Crystal record: Ta3BC3 (Imm2)

This crystal was derived from V3B4 (Immm) by replacing 75% of the B by C in an ordered pattern, then replacing V by Ta.

Our DFT code relaxed the cell in r2SCAN, with our DFT code's soft PAW datasets, plane waves to 500 eV, Gaussian smearing of 0.1 eV. A copy was also relaxed with the machine-learned potential PET-OMat-S and BEEF-vdW (VASP).

Computing times, on virtual CPUs of a shared AMD EPYC server
Method | k-points | One run
r2SCAN (our DFT code) | 12×12×12 | 2.2 min on 1 CPU
BEEF-vdW (VASP) | 12×12×12 | not given
r2SCAN+SOC (our DFT code) | 12×12×12 | 2.1 min on 2 CPUs
HSE06 (our DFT code) | 10×10×10 | 96 s on 8 CPUs
PET-OMat-S | n/a | under 1 s on 1 CPU
One run is the wall time to compute the 7-atom cell from scratch, at fixed geometry with those k-points, plus any analysis of its bands, orbitals and charges, which differs between methods.

The cell's proportions changed by 34% as it relaxed. The formation energy's elemental references include diamond-cubic C. BEEF-vdW is a GGA with nonlocal correlation for dispersion forces, fitted with surface chemistry in mind. The density of states is a broadened average over interpolated bands, and can be 20% or more from the value at the Fermi level itself.

Orthorhombic, Imm2 (No. 44), with a = 2.981 Å, b = 3.075 Å, c = 16.082 Å
C 2a (0, 0, 0.5383), 2b (0, 1/2, 0.1906), 2b (1/2, 0, 0.3808)
B 2a (0, 0, 0.4310)
Ta 2a (0, 0, 0.9919), 2b (0, 1/2, 0.3176), 2b (1/2, 0, 0.1498)

Property | r2SCAN | PET-OMat-S | BEEF-vdW
Formation energy (eV/atom) | −0.205 | −0.133 | −0.139
Volume per atom (Å³) | 10.53 | 10.66 | 10.64
Bulk modulus (GPa) | n/a | 290 | n/a
Density of states at E_F (states/eV per atom) | 0.29 | n/a | 0.33

It has no band gap in r2SCAN, and the states at the Fermi level are mainly Ta d. It has none in HSE06 either.

At 0 K, PET-OMat-S finds no imaginary vibration in a supercell of 28 atoms.